Computed properties of Cd6HgSe7 (R3m)

Cd6HgSe7 was built from Cd6ZnTe7 (R3m; itself made from CdTe by substitution) by replacing Zn by Hg, then replacing Te by Se.

The geometry is from r2SCAN (VASP, 450 eV cutoff) under symmetry constraints. Single-point runs followed with the hybrid HSE06 (VASP). Values from PBEsol (VASP) follow a separate relaxation.

Computing times, on virtual CPUs of a shared AMD EPYC server
Method | k-points | One run
r2SCAN (VASP) | 7×7×7 | 5 min on 16 CPUs
PBEsol (VASP) | 7×7×7 | 2.7 min on 12 CPUs
HSE06 (VASP) | 4×4×4 | 63 min on 16 CPUs
One run is the wall time to compute the 14-atom cell from scratch, at fixed geometry with those k-points, plus any analysis of its bands, orbitals and charges, which differs between methods. Semilocal runs correct the energies, forces and stresses of HSE06 (VASP) for a coarse k-mesh, and a single run's time leaves them out.

Spin-orbit coupling is left out of the properties listed below, though the crystal holds Hg. The HSE06 k-mesh is coarse, which can put its gap about 0.05 eV off.

The crystal is trigonal (R3m). Its primitive cell in POSCAR format:
Cd6HgSe7
1.0
-4.3474 0 0
2.1737 -3.765 0
2.1737 1.255 24.822
Hg Cd Se
1 6 7
Direct
0.2855 0.1427 0.4282
0 0 0.9999
0.5716 0.2858 0.8573
0.1432 0.5716 0.7148
0.7149 0.8574 0.5723
0.8569 0.4284 0.2853
0.4284 0.7142 0.1425
0.9285 0.9643 0.8928
0.5001 0.2501 0.7502
0.0718 0.5359 0.6076
0.6435 0.8217 0.4652
0.2136 0.1068 0.3204
0.7854 0.3927 0.178
0.3569 0.6785 0.0354

Cd has 4 Se at 2.66 Å; Hg has 4 Se at 2.67 to 2.68 Å.

Property | Method and value
Band gap (eV) | r2SCAN gives 0.55, HSE06 gives 1.03, PBEsol gives 0.09
Formation energy (eV/atom) | r2SCAN gives −0.678, PBEsol gives −0.507
Volume per atom (Å³) | r2SCAN gives 29.02, PBEsol gives 28.36
Harmonic-mean electron mass (m_e) | r2SCAN gives 0.065
Harmonic-mean hole mass (m_e) | r2SCAN gives 0.21

In r2SCAN the gap is direct; the valence edge is mainly Se p; the conduction edge is mainly Cd s and Se s.

At 0 K, the machine-learned potential PET-OMAD-S+D3(BJ) finds no imaginary vibration in a supercell of 56 atoms.